Relaxed structures: Ta2W

Films of Ta2W were cut with (0001), (10-10), (11-20) or (10-11) faces. Each has the bulk's composition, and bare surfaces. Indices refer to the conventional cell of the ordered crystal (P-3m1). On the cubic axes of the simpler crystal in which Ta and W aren't told apart, (0001) is of the type {111}, (10-10) is of the type {211}, (11-20) is of the type {110} and (10-11) is of the type {411}. The in-plane lattice was held at the bulk's, and all atoms relaxed.

Ta2W (P-3m1), relaxed in r2SCAN:
{"group": "P-3m1", "cell": {"a": 4.579, "c": 2.846}, "sites": [["Ta", "2d", "1/3", "2/3", 0.3152], ["W", "1a", 0, 0, 0]]}

Ta2W (P-3m1), relaxed in r2SCAN+SOC:
{"group": "P-3m1", "cell": {"a": 4.583, "c": 2.841}, "sites": [["Ta", "2d", "1/3", "2/3", 0.3149], ["W", "1a", 0, 0, 0]]}

The (0001) surface of Ta2W (P-3m1), 8.5 Å film, relaxed in r2SCAN:
9
Lattice="4.5789 0 0 -2.2895 3.9655 0 0 0 20.4596" pbc="T T F"
Ta 2.289 1.322 6.682
W 0 0 7.499
Ta 0 2.644 8.205
Ta 2.289 1.322 9.368
W 0 0 10.23
Ta 0 2.644 11.091
Ta 2.289 1.322 12.254
W 0 0 12.961
Ta 0 2.644 13.778

The (0001) surface of Ta2W (P-3m1), 8.5 Å film, relaxed in PBEsol:
9
Lattice="4.5497 0 0 -2.2749 3.9402 0 0 0 20.4596" pbc="T T F"
Ta 2.275 1.313 6.712
W 0 0 7.516
Ta 0 2.627 8.232
Ta 2.275 1.313 9.372
W 0 0 10.23
Ta 0 2.627 11.088
Ta 2.275 1.313 12.228
W 0 0 12.943
Ta 0 2.627 13.747

The (0001) surface of Ta2W (P-3m1), 8.5 Å film, relaxed in r2SCAN+SOC:
9
Lattice="4.5835 0 0 -2.2917 3.9694 0 0 0 20.4596" pbc="T T F"
Ta 2.292 1.323 6.684
W 0 0 7.505
Ta 0 2.646 8.206
Ta 2.292 1.323 9.368
W 0 0 10.23
Ta 0 2.646 11.092
Ta 2.292 1.323 12.253
W 0 0 12.954
Ta 0 2.646 13.775

The (10-10) surface of Ta2W (P-3m1), 7.9 Å film, relaxed in r2SCAN:
6
Lattice="4.5789 0 0 0 2.8463 0 0 0 19.567" pbc="T T F"
Ta 0 1.077 6.614
W 2.289 0.003 7.813
Ta 0 1.952 9.104
Ta 2.289 0.895 10.463
W 0 2.843 11.754
Ta 2.289 1.77 12.953

The (10-10) surface of Ta2W (P-3m1), 7.9 Å film, relaxed in PBEsol:
6
Lattice="4.5497 0 0 0 2.8267 0 0 0 19.567" pbc="T T F"
Ta 0 1.076 6.631
W 2.275 0.001 7.824
Ta 0 1.932 9.117
Ta 2.275 0.895 10.45
W 0 2.826 11.743
Ta 2.275 1.751 12.936

The (10-10) surface of Ta2W (P-3m1), 7.9 Å film, relaxed in r2SCAN+SOC:
6
Lattice="4.5835 0 0 0 2.8414 0 0 0 19.567" pbc="T T F"
Ta 0 1.06 6.608
W 2.292 2.836 7.812
Ta 0 1.946 9.104
Ta 2.292 0.895 10.463
W 0 0.005 11.755
Ta 2.292 1.781 12.959

The (11-20) surface of Ta2W (P-3m1), 9.1 Å film, relaxed in r2SCAN:
12
Lattice="2.8463 0 0 0 7.9309 0 0 0 19.8246" pbc="T T F"
Ta 1.955 1.322 6.523
Ta 0.891 6.609 6.523
W 0 3.965 6.646
W 0 0 8.739
Ta 0.903 2.639 8.77
Ta 1.944 5.292 8.77
Ta 1.944 1.327 11.054
W 0 3.965 11.086
Ta 0.903 6.604 11.054
W 0 0 13.178
Ta 0.891 2.643 13.302
Ta 1.955 5.288 13.302

The (11-20) surface of Ta2W (P-3m1), 9.1 Å film, relaxed in PBEsol:
12
Lattice="2.8267 0 0 0 7.8804 0 0 0 19.8246" pbc="T T F"
Ta 1.928 1.318 6.539
Ta 0.898 6.563 6.539
W 0 3.94 6.658
W 0 0 8.744
Ta 0.904 2.621 8.778
Ta 1.923 5.26 8.778
Ta 1.923 1.319 11.047
Ta 0.904 6.561 11.047
W 0 3.94 11.081
W 0 0 13.166
Ta 0.898 2.622 13.285
Ta 1.928 5.258 13.285

The (11-20) surface of Ta2W (P-3m1), 9.1 Å film, relaxed in r2SCAN+SOC:
12
Lattice="2.8414 0 0 0 7.9389 0 0 0 19.8246" pbc="T T F"
Ta 1.952 1.324 6.519
Ta 0.889 6.615 6.519
W 0 3.969 6.64
W 0 0 8.741
Ta 0.901 2.641 8.771
Ta 1.94 5.298 8.771
Ta 1.94 1.328 11.054
W 0 3.969 11.084
Ta 0.901 6.61 11.054
W 0 0 13.184
Ta 0.889 2.645 13.305
Ta 1.952 5.293 13.305

The (10-11) surface of Ta2W (P-3m1), 9.2 Å film, relaxed in r2SCAN:
12
Lattice="5.3915 0.0004 0 -1.9447 4.1454 0 0 0 21.4851" pbc="T T F"
Ta 4.026 1.889 6.632
W 1.678 0.787 7.467
Ta 2.55 3.725 8.015
Ta 0.058 2.556 8.776
W 3.036 1.424 9.581
Ta 0.59 0.277 10.392
Ta 1.526 3.245 11.093
W -0.92 2.097 11.904
Ta 2.059 0.966 12.709
Ta 3.013 3.942 13.47
W 0.438 2.734 14.018
Ta 3.481 1.633 14.853

The (10-11) surface of Ta2W (P-3m1), 9.2 Å film, relaxed in PBEsol:
12
Lattice="5.3563 0 0 -1.9323 4.119 0 0 0 21.4851" pbc="T T F"
Ta 3.985 1.869 6.659
W 1.651 0.774 7.479
Ta 2.531 3.7 8.035
Ta 0.06 2.541 8.79
W 3.019 1.416 9.59
Ta 0.583 0.273 10.388
Ta 1.519 3.226 11.097
W -0.917 2.082 11.895
Ta 2.042 0.958 12.695
Ta 2.995 3.918 13.45
W 0.452 2.725 14.006
Ta 3.474 1.629 14.826

The (10-11) surface of Ta2W (P-3m1), 9.2 Å film, relaxed in r2SCAN+SOC:
12
Lattice="5.3927 -0.0016 0 -1.9466 4.1496 0 0 0 21.4851" pbc="T T F"
Ta 4.032 1.892 6.636
W 1.67 0.783 7.467
Ta 2.545 3.725 8.019
Ta 0.056 2.558 8.781
W 3.037 1.425 9.58
Ta 0.59 0.277 10.393
Ta 1.525 3.247 11.092
W -0.922 2.099 11.905
Ta 2.06 0.966 12.704
Ta 3.017 3.947 13.466
W 0.446 2.74 14.018
Ta 3.476 1.631 14.849
